Relaxed structures: SiSeS

The S and Se atoms of SiSeS were arranged in different patterns on the sites that they share. All patterns used one cell of 12 atoms with 8 of these sites, and the atoms and the lattice relaxed.

SiSeS (Pbcm), Pbcm order with 33% unlike pairs, relaxed in HSE06+D3 (VASP):
{"group": "Pbcm", "cell": {"a": 10.268, "b": 5.752, "c": 5.684}, "sites": [["S", "4d", 0.3692, 0.0597, 0.75], ["Se", "4d", 0.1396, 0.0251, 0.25], ["Si", "4c", 0.2575, 0.25, 0]]}

SiSeS (Pbcm), Pbcm order with 33% unlike pairs, relaxed in rev-vdW-DF2 (VASP) (doubtful: it relaxed to a cell whose proportions differ from the given one's by over 8%):
{"group": "Pbcm", "cell": {"a": 9.447, "b": 5.736, "c": 5.72}, "sites": [["S", "4d", 0.3788, 0.052, 0.75], ["Se", "4d", 0.1316, 0.0144, 0.25], ["Si", "4c", 0.2583, 0.25, 0]]}

SiSeS (Pbcm), Pbcm order with 33% unlike pairs, relaxed in r2SCAN+D3(BJ) (VASP):
{"group": "Pbcm", "cell": {"a": 9.613, "b": 5.731, "c": 5.665}, "sites": [["S", "4d", 0.3772, 0.0547, 0.75], ["Se", "4d", 0.1348, 0.0193, 0.25], ["Si", "4c", 0.2591, 0.25, 0]]}

SiSeS (Pbcm), Pbcm order with 67% unlike pairs, relaxed in HSE06+D3 (VASP):
{"group": "Pbcm", "cell": {"a": 5.688, "b": 10.413, "c": 5.684}, "sites": [["S", "4d", 0.0474, 0.1454, 0.75], ["Se", "4d", 0.4655, 0.1273, 0.25], ["Si", "4c", 0.2503, 0.25, 0]]}

SiSeS (Pbcm), Pbcm order with 67% unlike pairs, relaxed in rev-vdW-DF2 (VASP):
{"group": "Pbcm", "cell": {"a": 5.614, "b": 9.708, "c": 5.718}, "sites": [["S", "4d", 0.463, 0.1385, 0.75], ["Se", "4d", 0.024, 0.1184, 0.25], ["Si", "4c", 0.2505, 0.25, 0]]}

SiSeS (Pbcm), Pbcm order with 67% unlike pairs, relaxed in r2SCAN+D3(BJ) (VASP):
{"group": "Pbcm", "cell": {"a": 5.599, "b": 9.89, "c": 5.663}, "sites": [["S", "4d", 0.4598, 0.1404, 0.75], ["Se", "4d", 0.028, 0.1214, 0.25], ["Si", "4c", 0.2506, 0.25, 0]]}

SiSeS (Pm), relaxed in HSE06+D3 (VASP):
{"group": "Pm", "cell": {"a": 5.712, "b": 5.688, "c": 10.413, "beta": 90.14}, "sites": [["S", "1a", 0.203, 0, 0.0966], ["S", "1a", 0.2997, 0, 0.6004], ["S", "1a", 0.7042, 0, 0.384], ["S", "1b", 0.2057, 0.5, 0.8873], ["Se", "1a", 0.7888, 0, 0.8677], ["Se", "1b", 0.2874, 0.5, 0.3736], ["Se", "1b", 0.7165, 0.5, 0.6118], ["Se", "1b", 0.786, 0.5, 0.1123], ["Si", "2c", 0.0022, 0.2502, 0.991], ["Si", "2c", 0.5021, 0.2441, 0.4924]]}

SiSeS (Pm), relaxed in rev-vdW-DF2 (VASP) (doubtful: it relaxed to a cell whose proportions differ from the given one's by over 8%):
{"group": "Pm", "cell": {"a": 5.706, "b": 5.723, "c": 9.574, "beta": 90.02}, "sites": [["S", "1a", 0.2901, 0, 0.3731], ["S", "1a", 0.7068, 0, 0.6091], ["S", "1a", 0.7896, 0, 0.1062], ["S", "1b", 0.784, 0.5, 0.8802], ["Se", "1a", 0.2188, 0, 0.8584], ["Se", "1b", 0.2251, 0.5, 0.121], ["Se", "1b", 0.2725, 0.5, 0.6199], ["Se", "1b", 0.7249, 0.5, 0.3659], ["Si", "2c", 0.4977, 0.2442, 0.4919], ["Si", "2c", 0.9964, 0.2504, 0.9915]]}

SiSeS (Pm), relaxed in r2SCAN+D3(BJ) (VASP):
{"group": "Pm", "cell": {"a": 5.679, "b": 5.667, "c": 9.778, "beta": 90.03}, "sites": [["S", "1a", 0.2073, 0, 0.1041], ["S", "1a", 0.2954, 0, 0.6065], ["S", "1a", 0.7075, 0, 0.376], ["S", "1b", 0.2128, 0.5, 0.8824], ["Se", "1a", 0.7849, 0, 0.8613], ["Se", "1b", 0.2794, 0.5, 0.3683], ["Se", "1b", 0.7231, 0.5, 0.6172], ["Se", "1b", 0.7786, 0.5, 0.118], ["Si", "2c", 0.0034, 0.2504, 0.9915], ["Si", "2c", 0.5021, 0.2441, 0.4919]]}

SiSeS (Pccm), relaxed in HSE06+D3 (VASP):
{"group": "Pccm", "cell": {"a": 5.702, "b": 10.391, "c": 5.672}, "sites": [["S", "4q", 0.2004, 0.1076, 0.5], ["Se", "4q", 0.2825, 0.3793, 0], ["Si", "2e", 0, 0, 0.25], ["Si", "2h", 0.5, 0.5, 0.25]]}

SiSeS (Pccm), relaxed in rev-vdW-DF2 (VASP) (doubtful: it relaxed to a cell whose proportions differ from the given one's by over 8%):
{"group": "Pccm", "cell": {"a": 5.64, "b": 9.657, "c": 5.7}, "sites": [["S", "4q", 0.2103, 0.3852, 0], ["Se", "4q", 0.2721, 0.1302, 0.5], ["Si", "2f", 0.5, 0, 0.25], ["Si", "2g", 0, 0.5, 0.25]]}

SiSeS (Pccm), relaxed in r2SCAN+D3(BJ) (VASP):
{"group": "Pccm", "cell": {"a": 5.656, "b": 9.776, "c": 5.648}, "sites": [["S", "4q", 0.2064, 0.1131, 0.5], ["Se", "4q", 0.2766, 0.3724, 0], ["Si", "2e", 0, 0, 0.25], ["Si", "2h", 0.5, 0.5, 0.25]]}
